Crystal record: Ta4SeS (Imma)

Ta4SeS was derived from Ta2Se (P4/nmm) by replacing 50% of the Se by S in an ordered pattern.

Method
Structure relaxed by r2SCAN+D3(BJ) in the program VASP. Relaxed separately: rev-vdW-DF2 (VASP).

Computing times, on virtual CPUs of a shared AMD EPYC server
Method | k-points | One run
r2SCAN+D3(BJ) (VASP) | 7×7×7 | not given
r2SCAN+D3(BJ) (GPAW) | 7×7×7 | 38 min on 8 CPUs
rev-vdW-DF2 (VASP) | 7×7×7 | not given
mBEEF (VASP) | 7×7×7 | not given
One run is the wall time to compute the 12-atom cell from scratch, at fixed geometry with those k-points, plus any analysis of its bands, orbitals and charges, which differs between methods.

The formation energy's elemental references include the S8 molecule. The density of states is a broadened average over interpolated bands, and can be 20% or more from the value at the Fermi level itself.

Structure
The crystal is orthorhombic (Imma). Its primitive cell in POSCAR format:
Ta4SeS
1.0
-3.3355 3.3355 0
-3.3301 -3.3301 0
3.3328 -0.0027 9.7242
S Se Ta
2 2 8
Direct
0.9252 0.9252 0.3504
0.5748 0.0748 0.6496
0.4383 0.4383 0.3767
0.0617 0.5617 0.6233
0.7889 0.7889 0.0777
0.2899 0.2899 0.0798
0.7111 0.2111 0.9223
0.2101 0.7101 0.9202
0.1249 0.1249 0.7498
0.6249 0.6249 0.7499
0.3751 0.8751 0.2502
0.8751 0.3751 0.2501

Stability
Its r2SCAN+D3(BJ) energy of mixing from Ta2Se and Ta2S in the P4/nmm structure is +6 meV/atom.

Properties
Method | Formation energy (eV/atom) | Volume per atom (Å³) | Density of states within 0.4 eV of E_F (states/eV per atom)
r2SCAN+D3(BJ) | −0.619 | 18.00 | 0.53
rev-vdW-DF2 | −0.555 | 18.20 | 0.58

It has no band gap in r2SCAN+D3(BJ), and the states at the Fermi level are mainly Ta d.